Relaxed structures: Ti2O3

In Ti2O3, one Ti atom in 16 (site 2 of 2) was replaced by Hf or Pb. All runs used one cell of 40 atoms, in which the atoms and the lattice relaxed.

Ti2O3 (Pnma), relaxed in r2SCAN:
{"group": "Pnma", "cell": {"a": 7.814, "b": 2.832, "c": 8.133}, "sites": [["O", "4c", 0.0582, 0.25, 0.3753], ["O", "4c", 0.1212, 0.75, 0.9471], ["O", "4c", 0.2068, 0.25, 0.69], ["Ti", "4c", 0.031, 0.75, 0.1837], ["Ti", "4c", 0.1963, 0.75, 0.5193]]}

Ti2O3 (Pnma), relaxed in r2SCAN+rVV10:
{"group": "Pnma", "cell": {"a": 7.797, "b": 2.826, "c": 8.108}, "sites": [["O", "4c", 0.0581, 0.25, 0.3755], ["O", "4c", 0.1212, 0.75, 0.9469], ["O", "4c", 0.2068, 0.25, 0.6907], ["Ti", "4c", 0.0308, 0.75, 0.1838], ["Ti", "4c", 0.1964, 0.75, 0.5191]]}

Hf substituting for Ti (site 2 of 2) in Ti2O3 (Pnma), 1 in 16, relaxed in r2SCAN:
40
Lattice="0 -5.7032 0 7.8572 0 0.0281 0.0293 2.8516 8.146" pbc="T T T"
Hf 5.466 -4.99 0.071
Ti 5.492 -2.139 0.212
O 0.965 -4.99 0.428
O 0.968 -2.139 0.437
O 3.464 -4.99 1.026
O 3.474 -2.139 1.029
Ti 7.644 -3.557 1.554
O 5.557 -3.539 1.576
O 5.557 -0.738 1.576
Ti 7.644 -0.72 1.554
O 1.638 -3.567 2.533
O 1.638 -0.711 2.533
Ti 3.695 -3.561 2.592
Ti 3.695 -0.716 2.592
O 7.418 -2.139 3.114
O 7.413 0.713 3.103
O 4.897 -2.139 3.662
O 4.893 0.713 3.654
Ti 1.548 -2.139 3.915
Ti 1.554 0.713 3.922
Ti 6.327 -3.566 4.271
Ti 6.327 -0.712 4.271
O 2.983 -3.565 4.507
O 2.983 -0.712 4.507
O 0.472 -3.561 5.102
O 0.472 -0.716 5.102
Ti 4.158 -2.139 5.539
Ti 4.183 0.713 5.565
O 6.238 0.713 5.649
O 6.214 -2.139 5.695
Ti 0.307 -2.139 6.643
O 2.337 -2.139 6.605
O 2.318 0.713 6.6
Ti 0.279 0.713 6.655
O 4.381 -0.686 7.117
O 4.381 2.112 7.117
O 6.973 -0.688 7.732
O 6.973 2.114 7.732
Ti 2.402 -0.707 7.997
Ti 2.402 2.133 7.997

Hf substituting for Ti (site 2 of 2) in Ti2O3 (Pnma), 1 in 16, relaxed in PBEsol:
40
Lattice="0 -5.6761 0 7.818 0 0.0258 0.027 2.838 8.0835" pbc="T T T"
Hf 5.443 -4.967 0.067
Ti 5.465 -2.129 0.192
O 0.953 -4.967 0.422
O 0.96 -2.129 0.432
O 3.45 -4.967 1.022
O 3.464 -2.129 1.019
Ti 7.615 -3.535 1.547
Ti 7.615 -0.722 1.547
O 5.537 -3.517 1.572
O 5.537 -0.74 1.572
O 1.636 -3.55 2.502
O 1.636 -0.707 2.502
Ti 3.688 -3.543 2.564
Ti 3.688 -0.714 2.564
O 7.388 -2.129 3.087
O 7.38 0.71 3.072
O 4.871 -2.129 3.636
O 4.866 0.71 3.625
Ti 1.543 -2.129 3.891
Ti 1.546 0.71 3.895
Ti 6.292 -3.55 4.232
Ti 6.292 -0.707 4.232
O 2.967 -3.548 4.47
O 2.967 -0.709 4.47
O 0.462 -3.545 5.059
O 0.462 -0.712 5.059
Ti 4.125 -2.129 5.505
Ti 4.148 0.71 5.528
O 6.2 0.71 5.615
O 6.177 -2.129 5.663
O 2.317 -2.129 6.548
O 2.298 0.71 6.543
Ti 0.291 -2.129 6.583
Ti 0.267 0.71 6.594
O 4.349 -0.68 7.06
O 4.349 2.099 7.06
O 6.942 -0.68 7.675
O 6.942 2.099 7.675
Ti 2.386 -0.704 7.944
Ti 2.386 2.123 7.944

Hf substituting for Ti (site 2 of 2) in Ti2O3 (Pnma), 1 in 16, relaxed in r2SCAN+rVV10:
40
Lattice="0 -5.6918 0 7.8385 0 0.0274 0.0285 2.8459 8.1191" pbc="T T T"
Hf 5.455 -4.98 0.071
Ti 5.48 -2.134 0.207
O 0.962 -4.98 0.428
O 0.965 -2.134 0.437
O 3.456 -4.98 1.022
O 3.467 -2.134 1.023
Ti 7.627 -3.55 1.549
Ti 7.627 -0.719 1.549
O 5.544 -3.531 1.576
O 5.544 -0.737 1.576
O 1.635 -3.56 2.519
O 1.635 -0.709 2.519
Ti 3.688 -3.554 2.581
Ti 3.688 -0.715 2.581
O 7.4 -2.134 3.103
O 7.396 0.711 3.093
O 4.885 -2.134 3.649
O 4.882 0.711 3.64
Ti 1.546 -2.134 3.902
Ti 1.551 0.711 3.91
Ti 6.31 -3.559 4.256
Ti 6.31 -0.71 4.256
O 2.975 -3.558 4.493
O 2.975 -0.711 4.493
O 0.47 -3.554 5.083
O 0.47 -0.715 5.083
Ti 4.147 -2.134 5.523
Ti 4.171 0.711 5.548
O 6.223 0.711 5.636
O 6.2 -2.134 5.683
Ti 0.303 -2.134 6.62
O 2.331 -2.134 6.579
Ti 0.277 0.711 6.631
O 2.311 0.711 6.572
O 4.369 -0.684 7.094
O 4.369 2.106 7.094
O 6.956 -0.686 7.705
O 6.956 2.109 7.705
Ti 2.395 -0.706 7.972
Ti 2.395 2.128 7.972

Pb substituting for Ti (site 2 of 2) in Ti2O3 (Pnma), 1 in 16, spin-polarized, relaxed in r2SCAN:
40
Lattice="0 -5.8383 0 7.9398 0 0.039 0.0402 2.9191 8.1061" pbc="T T T"
Pb 5.478 -5.108 0.051
Ti 5.626 -2.189 0.296
O 0.868 -5.108 0.461
O 1.087 -2.189 0.498
O 3.368 -5.108 1.116
O 3.609 -2.189 1.065
Ti 7.818 -3.542 1.571
Ti 7.818 -0.837 1.571
O 5.798 -3.492 1.743
O 5.798 -0.887 1.743
O 1.656 -3.635 2.55
O 1.656 -0.743 2.55
Ti 3.712 -3.632 2.587
Ti 3.712 -0.746 2.587
O 7.526 0.73 3.04
O 7.586 -2.189 3.118
O 4.889 0.73 3.573
O 4.894 -2.189 3.663
Ti 1.573 -2.189 3.949
Ti 1.522 0.73 3.907
Ti 6.352 -3.652 4.197
Ti 6.352 -0.726 4.197
O 3.006 -3.646 4.495
O 3.006 -0.732 4.495
O 0.455 -3.647 5.079
O 0.455 -0.732 5.079
Ti 4.193 -2.189 5.506
Ti 4.194 0.73 5.498
O 6.269 0.73 5.547
O 6.289 -2.189 5.596
O 2.28 0.73 6.535
Ti 0.259 -2.189 6.622
O 2.311 -2.189 6.574
Ti 0.319 0.73 6.622
O 4.304 -0.606 6.974
O 4.304 2.066 6.974
O 7.167 -0.526 7.721
O 7.167 1.986 7.721
Ti 2.462 -0.732 7.914
Ti 2.462 2.191 7.914

Pb substituting for Ti (site 2 of 2) in Ti2O3 (Pnma), 1 in 16, spin-polarized, relaxed in PBEsol:
40
Lattice="0 -5.7988 0 7.9003 0 0.0306 0.0317 2.8994 8.0515" pbc="T T T"
Pb 5.472 -5.074 0.063
Ti 5.594 -2.175 0.281
O 0.894 -5.074 0.437
O 1.079 -2.175 0.475
O 3.583 -2.175 1.044
O 3.354 -5.074 1.108
Ti 7.782 -3.53 1.556
Ti 7.782 -0.819 1.556
O 5.751 -3.463 1.752
O 5.751 -0.886 1.752
O 1.651 -3.61 2.522
O 1.651 -0.739 2.522
Ti 3.705 -3.608 2.555
Ti 3.705 -0.741 2.555
O 7.495 0.725 3.021
O 7.54 -2.175 3.101
O 4.866 0.725 3.549
O 4.858 -2.175 3.651
Ti 1.561 -2.175 3.927
Ti 1.515 0.725 3.888
Ti 6.317 -3.625 4.142
Ti 6.317 -0.724 4.142
O 2.987 -3.625 4.458
O 2.987 -0.724 4.458
O 0.441 -3.621 5.038
O 0.441 -0.728 5.038
Ti 4.149 -2.175 5.485
Ti 4.153 0.725 5.464
O 6.232 0.725 5.505
O 6.245 -2.175 5.561
O 2.29 -2.175 6.508
O 2.265 0.725 6.479
Ti 0.24 -2.175 6.564
Ti 0.301 0.725 6.565
O 4.274 -0.602 6.932
O 4.274 2.052 6.932
O 7.129 -0.531 7.659
O 7.129 1.98 7.659
Ti 2.443 -0.727 7.87
Ti 2.443 2.177 7.87

Pb substituting for Ti (site 2 of 2) in Ti2O3 (Pnma), 1 in 16, spin-polarized, relaxed in r2SCAN+rVV10:
40
Lattice="0 -5.8267 0 7.9145 0 0.0341 0.0352 2.9133 8.0768" pbc="T T T"
Pb 5.467 -5.098 0.061
Ti 5.596 -2.185 0.272
O 0.868 -5.098 0.458
O 1.079 -2.185 0.494
O 3.356 -5.098 1.107
O 3.589 -2.185 1.052
Ti 7.788 -3.539 1.561
Ti 7.788 -0.831 1.561
O 5.768 -3.481 1.74
O 5.768 -0.889 1.74
O 1.65 -3.628 2.533
O 1.65 -0.742 2.533
Ti 3.704 -3.624 2.573
Ti 3.704 -0.746 2.573
O 7.5 0.728 3.023
O 7.559 -2.185 3.104
O 4.876 0.728 3.558
O 4.876 -2.185 3.652
Ti 1.57 -2.185 3.934
Ti 1.52 0.728 3.893
Ti 6.33 -3.644 4.173
Ti 6.33 -0.726 4.173
O 2.996 -3.64 4.479
O 2.996 -0.73 4.479
O 0.451 -3.64 5.056
O 0.451 -0.73 5.056
Ti 4.177 -2.185 5.492
Ti 4.178 0.728 5.478
O 6.251 0.728 5.529
O 6.269 -2.185 5.578
O 2.304 -2.185 6.544
O 2.272 0.728 6.505
Ti 0.252 -2.185 6.595
Ti 0.311 0.728 6.593
O 4.294 -0.601 6.956
O 4.294 2.058 6.956
O 7.136 -0.527 7.686
O 7.136 1.984 7.686
Ti 2.447 -0.729 7.89
Ti 2.447 2.186 7.89
